Relaxed structures: LaNi6Cu6

In LaNi6Cu6, one Ni atom in 12 (12-fold site) was replaced by Co or Au. All runs used one cell of 26 atoms, in which the atoms and the lattice relaxed.

LaNi6Cu6 (C2/m), relaxed in HSEsol:
{"group": "C2/m", "cell": {"a": 9.514, "b": 8.285, "c": 4.698, "beta": 119.58}, "sites": [["Cu", "4g", 0, 0.3576, 0], ["Cu", "4h", 0, 0.2282, 0.5], ["Cu", "4i", 0.1466, 0.5, 0.6469], ["La", "2a", 0, 0, 0], ["Ni", "4e", 0.25, 0.25, 0], ["Ni", "4f", 0.25, 0.25, 0.5], ["Ni", "4i", 0.2263, 0, 0.7264]]}

LaNi6Cu6 (C2/m), relaxed in HSE06:
{"group": "C2/m", "cell": {"a": 9.636, "b": 8.389, "c": 4.756, "beta": 119.58}, "sites": [["Cu", "4g", 0, 0.3575, 0], ["Cu", "4h", 0, 0.2279, 0.5], ["Cu", "4i", 0.1469, 0.5, 0.6472], ["La", "2a", 0, 0, 0], ["Ni", "4e", 0.25, 0.25, 0], ["Ni", "4f", 0.25, 0.25, 0.5], ["Ni", "4i", 0.2262, 0, 0.7262]]}

Co substituting for Ni (12-fold site) in LaNi6Cu6 (C2/m), 1 in 12, spin-polarized, relaxed in r2SCAN:
26
Lattice="-2.3698 4.1781 4.163 2.3698 -4.1781 4.163 7.1162 4.1819 4.163" pbc="T T T"
Ni 1.194 2.106 2.1
Cu 2.366 -1.221 4.163
Cu 2.419 1.227 4.163
Co 0.004 2.202 4.163
Ni 4.744 2.266 4.163
Cu 4.739 0.009 5.353
Cu -0.002 4.192 6.083
Cu 4.747 4.18 6.077
Ni 1.194 2.106 6.226
Ni 3.559 2.099 6.249
Ni 5.927 2.087 6.244
Ni 3.557 6.265 6.245
Ni 5.927 6.272 6.268
Cu 2.368 0.014 6.406
Cu 7.117 0.002 6.412
Cu 7.118 4.144 7.128
Cu 2.37 4.187 7.136
La 4.758 0.023 8.326
La 9.471 0.019 8.326
Ni 2.362 1.938 8.326
Ni 7.126 1.923 8.326
Cu 4.749 2.958 8.326
Cu 4.701 5.396 8.326
Cu 7.118 4.144 9.524
Ni 3.559 2.099 10.403
Ni 5.927 6.272 10.384

Co substituting for Ni (12-fold site) in LaNi6Cu6 (C2/m), 1 in 12, spin-polarized, relaxed in PBEsol:
26
Lattice="-2.3559 4.1441 4.139 2.3558 -4.1441 4.139 7.069 4.1449 4.139" pbc="T T T"
Ni -1.178 2.074 2.091
Ni 1.181 2.083 2.089
Cu 2.355 -1.216 4.139
Cu 2.366 1.217 4.139
Co 0 2.21 4.139
Ni 4.712 2.251 4.139
Cu 4.706 0.002 5.325
Cu 4.716 4.147 6.025
Cu -0.003 4.153 6.012
Ni 5.89 -2.065 6.208
Ni -1.178 2.074 6.187
Ni 1.181 2.083 6.189
Ni 3.534 2.079 6.209
Ni 5.89 2.072 6.208
Ni 3.534 6.216 6.209
Cu 2.353 0.009 6.405
Cu 7.072 0.003 6.392
Cu 2.35 4.146 7.092
Cu 7.077 4.128 7.091
La 4.722 0.009 8.278
La 9.415 0.008 8.278
Ni 2.355 1.894 8.278
Ni 7.071 1.887 8.278
Cu 4.714 2.93 8.278
Cu 4.701 5.361 8.278
Cu 7.077 4.128 9.465

Co substituting for Ni (12-fold site) in LaNi6Cu6 (C2/m), 1 in 12, spin-polarized, relaxed in HSEsol (doubtful):
26
Lattice="-2.3676 4.2687 4.166 2.3676 -4.2687 4.166 7.0883 4.2606 4.166" pbc="T T T"
La 2.366 -4.258 4.166
Cu 2.361 -1.23 4.166
Cu 2.387 1.215 4.166
Co -0.002 2.237 4.166
Ni 4.724 2.263 4.166
Cu 4.728 0 5.364
Cu -0.005 4.27 6.077
Cu 4.725 4.262 6.072
Ni 5.911 -2.134 6.25
Ni 1.186 2.138 6.246
Ni 3.544 2.135 6.248
Ni 5.908 2.127 6.245
Ni 8.267 2.125 6.244
Ni 3.554 -2.131 6.252
Ni 3.54 6.395 6.253
Ni 5.899 6.394 6.253
Cu 2.363 0.001 6.421
Cu 7.093 -0.006 6.426
Cu 7.088 4.247 7.128
Cu 2.36 4.268 7.134
La 4.73 0.011 8.332
Ni 2.362 2.016 8.332
Ni 7.093 2 8.332
Cu 4.734 3.038 8.332
Cu 4.696 5.477 8.332
Cu 7.088 4.247 9.536

Co substituting for Ni (12-fold site) in LaNi6Cu6 (C2/m), 1 in 12, spin-polarized, relaxed in HSE06 (doubtful):
26
Lattice="-2.3978 4.3364 4.2218 2.3978 -4.3364 4.2218 7.1843 4.3313 4.2218" pbc="T T T"
La 2.394 -4.324 4.222
Cu 2.393 -1.251 4.222
Cu 2.42 1.238 4.222
Co -0.001 2.272 4.222
Ni 4.788 2.29 4.222
Cu 4.791 0 5.439
Cu 4.789 4.333 6.149
Cu -0.003 4.338 6.154
Ni 3.6 -2.166 6.334
Ni 5.99 -2.166 6.334
Ni 1.202 2.17 6.332
Ni 3.592 2.17 6.331
Ni 5.987 2.164 6.329
Ni 8.378 2.161 6.33
Ni 3.589 6.5 6.336
Ni 5.98 6.498 6.336
Cu 2.395 0.001 6.511
Cu 7.187 -0.004 6.516
Cu 2.394 4.336 7.226
Cu 7.184 4.319 7.22
La 4.795 0.013 8.444
Ni 7.187 2.044 8.444
Ni 2.395 2.055 8.444
Cu 4.796 3.085 8.444
Cu 4.761 5.568 8.444
Cu 7.184 4.319 9.667

Au substituting for Ni (12-fold site) in LaNi6Cu6 (C2/m), 1 in 12, relaxed in r2SCAN:
26
Lattice="-2.3752 4.1825 4.2272 2.3752 -4.1825 4.2272 7.1431 4.1926 4.2272" pbc="T T T"
Cu 2.36 -1.21 4.227
Cu 2.523 1.222 4.227
Au 0.012 2.281 4.227
Ni 4.762 2.296 4.227
Cu 4.769 0.019 5.429
Ni 3.586 -2.102 6.243
Cu 0.013 4.184 6.23
Cu 4.752 4.184 6.191
Ni 3.579 2.097 6.346
Ni 5.94 2.097 6.336
Ni 3.565 6.279 6.345
Ni 1.211 2.08 6.439
Ni 8.314 2.081 6.424
Cu 2.388 0.001 6.452
Cu 7.127 0.001 6.491
Cu 7.127 4.136 7.222
Cu 2.394 4.201 7.253
La 4.804 0.046 8.454
La 9.473 0.043 8.454
Ni 7.103 1.94 8.454
Ni 2.421 1.964 8.454
Cu 4.772 2.975 8.454
Cu 4.639 5.402 8.454
Cu 7.127 4.136 9.687
Ni 8.314 2.081 10.485
Ni 3.579 2.097 10.563

Au substituting for Ni (12-fold site) in LaNi6Cu6 (C2/m), 1 in 12, relaxed in PBEsol:
26
Lattice="-2.3674 4.155 4.1999 2.3674 -4.155 4.1999 7.1167 4.1633 4.1999" pbc="T T T"
Cu 2.353 -1.205 4.2
Cu 2.5 1.22 4.2
Au 0.011 2.279 4.2
Ni 4.744 2.295 4.2
Cu 4.753 0.015 5.398
Cu 4.734 4.156 6.132
Ni 3.573 -2.089 6.206
Cu 0.013 4.157 6.17
Ni 3.566 2.082 6.304
Ni 5.919 2.082 6.295
Ni 3.552 6.237 6.305
Cu 2.38 0.002 6.43
Ni 1.206 2.066 6.394
Ni 8.284 2.067 6.38
Cu 7.101 0.001 6.468
Cu 7.102 4.112 7.173
Cu 2.385 4.17 7.202
La 4.785 0.042 8.4
La 9.441 0.041 8.4
Ni 2.414 1.922 8.4
Ni 7.076 1.907 8.4
Cu 4.754 2.951 8.4
Cu 4.632 5.372 8.4
Cu 7.102 4.112 9.627
Ni 8.284 2.067 10.42
Ni 3.566 2.082 10.496

Au substituting for Ni (12-fold site) in LaNi6Cu6 (C2/m), 1 in 12, relaxed in HSEsol:
26
Lattice="-2.3648 4.1491 4.196 2.3648 -4.149 4.196 7.1163 4.1615 4.196" pbc="T T T"
Cu 2.353 -1.197 4.196
Cu 2.499 1.227 4.196
Au 0.012 2.281 4.196
Ni 4.742 2.32 4.196
Cu 4.749 0.015 5.385
Cu 4.733 4.154 6.135
Ni 3.573 -2.085 6.2
Cu 0.016 4.151 6.158
Ni 3.567 2.081 6.299
Ni 5.916 2.082 6.289
Ni 3.551 6.231 6.299
Cu 2.381 0.002 6.43
Ni 1.208 2.064 6.388
Ni 8.283 2.066 6.374
Cu 7.098 0.005 6.453
Cu 7.103 4.103 7.175
Cu 2.384 4.164 7.203
La 4.793 0.056 8.392
La 9.427 0.06 8.392
Ni 2.418 1.888 8.392
Ni 7.072 1.877 8.392
Cu 4.751 2.955 8.392
Cu 4.634 5.379 8.392
Cu 7.103 4.103 9.609
Ni 8.283 2.066 10.41
Ni 3.567 2.081 10.485

Au substituting for Ni (12-fold site) in LaNi6Cu6 (C2/m), 1 in 12, relaxed in HSE06:
26
Lattice="-2.394 4.2031 4.2481 2.394 -4.2031 4.2481 7.2055 4.2165 4.2481" pbc="T T T"
Cu 2.382 -1.215 4.248
Cu 2.533 1.246 4.248
Au 0.012 2.311 4.248
Ni 4.802 2.352 4.248
Cu 4.808 0.016 5.453
Cu 0.016 4.206 6.233
Cu 4.793 4.208 6.207
Ni 3.617 -2.111 6.278
Ni 3.612 2.109 6.378
Ni 5.99 2.109 6.368
Ni 3.596 6.313 6.376
Cu 2.41 0.003 6.511
Cu 7.187 0.005 6.537
Ni 1.223 2.092 6.466
Ni 8.387 2.094 6.452
Cu 2.414 4.219 7.291
Cu 7.192 4.156 7.262
La 4.851 0.057 8.496
La 9.547 0.061 8.496
Ni 2.446 1.912 8.496
Ni 7.162 1.9 8.496
Cu 4.81 2.991 8.496
Cu 4.69 5.452 8.496
Cu 7.192 4.156 9.73
Ni 8.387 2.094 10.54
Ni 3.612 2.109 10.614
